Crystal record: Hf2V3Fe (R-3m)

The starting structure is a calculated one from the Alexandria database (agm005848744).

How was it computed?
r2SCAN: meta-GGA DFT (VASP), gave the structure
PBEsol: plane-wave DFT (GPAW), relaxed for itself
RPA@r2SCAN: random-phase approximation (VASP), at the r2SCAN geometry

Computing times, on virtual CPUs of a shared Intel Xeon server
Method | k-points | One run
r2SCAN (VASP) | 10×10×10 | not given
PBEsol (GPAW) | 10×10×10 | 2.6 min on 4 CPUs
SCAN (VASP) | 10×10×10 | not given
RPA@r2SCAN (VASP) | n/a | not given
PBEsol+DMFT (w2dynamics) | 10×10×10 | not given
One run is the wall time to compute the 6-atom cell from scratch, at fixed geometry with those k-points, plus any analysis of its bands, orbitals and charges, which differs between methods. The RPA's time for a cell covers about twenty starts of its program, on the primitive cell and several k-meshes, which count as one run. DMFT's k-points and times are for primitive cells, which can have fewer atoms, and one run covers its bands and all the iterations of its loop.

The properties listed below are for a state with no moment on Fe. The RPA's numerical error is about 5 meV per atom in a crystal with a clear gap and 15 in one without, or at times three times that, so it doesn't resolve smaller differences. Its formation energies count from magnetic elements whose own energies can be 0.1 to 0.2 eV per atom off. Optical values are for the mean permittivity over polarisations, from direct transitions, broadened by 0.1 eV or more, and lack excitons, local fields and phonons. They have a k-mesh of their own (16×16×16), which can leave them a few per cent off. Free electrons have Gaussian fillings of 0.2 eV here, and an assumed damping of 0.1 eV. In tests on known metals, the reflectance of orange or red light was typically 5 points off, but up to 30 in coloured ones such as copper and gold. In tests on known crystals, the index and extinction at 193 nm were typically 0.1 off, and at times 0.6.

Where are the atoms?
The crystal is trigonal (R-3m). Its primitive cell in POSCAR format:
Hf2V3Fe
1.0
2.5835 1.4916 3.995
-2.5835 1.4916 3.995
0 -2.9831 3.995
V Fe Hf
3 1 2
Direct
0 0 0.5
0.5 0 0
0 0.5 0
0 0 0
0.3742 0.3742 0.3742
0.6258 0.6258 0.6258

What does the calculation predict?
Property | r2SCAN | PBEsol | RPA@r2SCAN
Formation energy (eV/atom) | −0.101 | −0.201 | −0.167
Volume per atom (Å³) | 15.39 | 15.15 | n/a
Reflectance at 589 nm (%) | 66.1 | 63.5 | n/a
Refractive index at 589 nm | 3.18 | 2.82 | n/a
Extinction coefficient at 193 nm | 2.28 | 2.09 | n/a

It has no band gap in r2SCAN. In VASP, PBEsol gives a refractive index at 589 nm of 3.08 (while in GPAW it gives 2.82) and an extinction coefficient at 193 nm of 2.30 (while in GPAW it gives 2.09). Dynamical mean-field theory (PBEsol+DMFT in w2dynamics; U = 6.6 eV and J = 0.82 eV on Fe d; U = 4.9 eV and J = 0.64 eV on V d) describes the paramagnet at 600 K. Such results depend on U and J. The paramagnet is a Fermi liquid. It has a mass enhancement of 1.2 and no large unscreened d moment.

What is known of its stability?
At 0 K, the machine-learned potential MACE-MPA-0 finds no imaginary vibration in a supercell of 48 atoms.